Hexagonal Dy2LaCo13Si2 from first principles

The starting structure is that of La3Ni13B2 (Cmmm), with the La on one of its sites replaced by Dy, Ni replaced by Co, and B replaced by Si.

VASP relaxed the atoms and the lattice in PBE, with PBE PAW potentials (Si, Co, La, Dy_3), a 520 eV cutoff, Gaussian smearing of 0.1 eV and 6×6×3 k-points along the computed cell's own vectors. The spins are collinear and spin–orbit coupling is left out, so no moment has an orbital part. An atom's moment is the part within a sphere round it, so the atoms' moments needn't add up to the cell's. In a test, such moments on V to Ni lay typically 0.2 to 0.4 μB from measured ordered moments. In a test, a search of spin orders like the one below ended with antiparallel spins for three in four known antiferromagnets, and with parallel ones for seven in eight ferromagnets.

Computing times, on virtual CPUs of a shared server
Method | k-points | Work | Runs | Total CPU time
PBE (VASP) | 6×6×3 | 1 cell of 18 atoms, relaxed | 4 | 6.3 h
A total includes any relaxation, mostly from another method's geometry, and further runs for band edges, spin states, other properties or references, whose cells and meshes can differ.

The 4f electrons of Dy are frozen in the core, as in Dy³⁺, so no computed moment includes theirs. By Hund's rules the free ion has 10 μB, from spin and orbit together, and a crystal's field can lower that. The PBE formation energy is against the pure elements, each relaxed by the same method, and has no fitted corrections. In a test on known compounds, such values lay typically 0.05 eV per atom from measured enthalpies, and over 0.18 in one case of ten. It doesn't show whether the crystal is stable against other compounds.

Property | Method and value
Net spin moment of the 18-atom cell, without the 4f electrons of Dy | PBE gives 15.02 μB
Formation energy | PBE gives −0.224 eV/atom
Volume | PBE gives 14.05 Å³ per atom

In PBE the state given has parallel spins, and no gap or one of under 0.1 eV. Its spins started with sizes of 2.5 μB on Co. The crystal was first relaxed from a start with parallel spins, and two other patterns of signs were then tried at that geometry. The first state is the one given. The nearest other had antiparallel spins that don't cancel, with a net moment of 1.05 μB for this cell, and lay 88 meV per atom of Co above it. An order that wasn't tried may lie lower. The relaxation kept the symmetry of the atoms and their starting spins. Any distortions of under 0.02 Å were then averaged out. The crystal started in the space group Cmmm and ended in P6/mmm.

The crystal is hexagonal, P6/mmm (No. 191), with a = 5.093 Å, c = 11.261 Å. These and the sites are of the conventional cell, and the computed one has 18 atoms.

Element | Site | Position | Spin moment in PBE, without the 4f electrons of Dy (μB)
Si | 2c | 1/3, 2/3, 0 | −0.03
Co | 3g | 0, 1/2, 1/2 | 1.62
Co | 4h | 1/3, 2/3, 0.3311 | 1.60
Co | 6i | 0, 1/2, 0.1622 | 0.84
La | 1a | 0, 0, 0 | −0.14
Dy | 2e | 0, 0, 0.3306 | −0.29